Relaxed structures: BeSe

In BeSe, a fraction x of the Be atoms was replaced by Cd. Every composition used one cell of 8 atoms with 4 of these sites, and the atoms and the lattice relaxed.

BeSe (F-43m), relaxed in rVV10 (Quantum ESPRESSO):
{"group": "F-43m", "cell": {"a": 5.203}, "sites": [["Be", "4a", 0, 0, 0], ["Se", "4c", 0.25, 0.25, 0.25]]}

BeSe (F-43m), relaxed in LAK (VASP):
{"group": "F-43m", "cell": {"a": 5.201}, "sites": [["Be", "4a", 0, 0, 0], ["Se", "4c", 0.25, 0.25, 0.25]]}

Be3CdSe4 (P-43m), relaxed in r2SCAN (VASP):
{"group": "P-43m", "cell": {"a": 5.424}, "sites": [["Be", "3c", 0, 0.5, 0.5], ["Cd", "1a", 0, 0, 0], ["Se", "4e", 0.2721, 0.2721, 0.2721]]}

Be3CdSe4 (P-43m), relaxed in PBEsol (VASP):
{"group": "P-43m", "cell": {"a": 5.387}, "sites": [["Be", "3c", 0, 0.5, 0.5], ["Cd", "1a", 0, 0, 0], ["Se", "4e", 0.2725, 0.2725, 0.2725]]}

Be3CdSe4 (P-43m), relaxed in LAK (VASP):
{"group": "P-43m", "cell": {"a": 5.48}, "sites": [["Be", "3c", 0, 0.5, 0.5], ["Cd", "1a", 0, 0, 0], ["Se", "4e", 0.2725, 0.2725, 0.2725]]}

BeCdSe2 (P-4m2), relaxed in r2SCAN (VASP):
{"group": "P-4m2", "cell": {"a": 3.915, "c": 5.877}, "sites": [["Be", "1c", 0.5, 0.5, 0.5], ["Cd", "1a", 0, 0, 0], ["Se", "2g", 0, 0.5, 0.7022]]}

BeCdSe2 (P-4m2), relaxed in PBEsol (VASP):
{"group": "P-4m2", "cell": {"a": 3.89, "c": 5.824}, "sites": [["Be", "1c", 0.5, 0.5, 0.5], ["Cd", "1a", 0, 0, 0], ["Se", "2g", 0, 0.5, 0.7018]]}

BeCdSe2 (P-4m2), relaxed in rVV10 (Quantum ESPRESSO):
{"group": "P-4m2", "cell": {"a": 3.947, "c": 5.952}, "sites": [["Be", "1c", 0.5, 0.5, 0.5], ["Cd", "1a", 0, 0, 0], ["Se", "2g", 0, 0.5, 0.7004]]}

BeCdSe2 (P-4m2), relaxed in LAK (VASP):
{"group": "P-4m2", "cell": {"a": 3.962, "c": 5.972}, "sites": [["Be", "1c", 0.5, 0.5, 0.5], ["Cd", "1a", 0, 0, 0], ["Se", "2g", 0, 0.5, 0.701]]}

BeCd3Se4 (P-43m), relaxed in r2SCAN (VASP):
{"group": "P-43m", "cell": {"a": 5.887}, "sites": [["Be", "1b", 0.5, 0.5, 0.5], ["Cd", "3d", 0, 0, 0.5], ["Se", "4e", 0.2764, 0.2764, 0.7236]]}

CdSe (F-43m), relaxed in rVV10 (Quantum ESPRESSO):
{"group": "F-43m", "cell": {"a": 6.212}, "sites": [["Cd", "4a", 0, 0, 0], ["Se", "4c", 0.25, 0.25, 0.25]]}
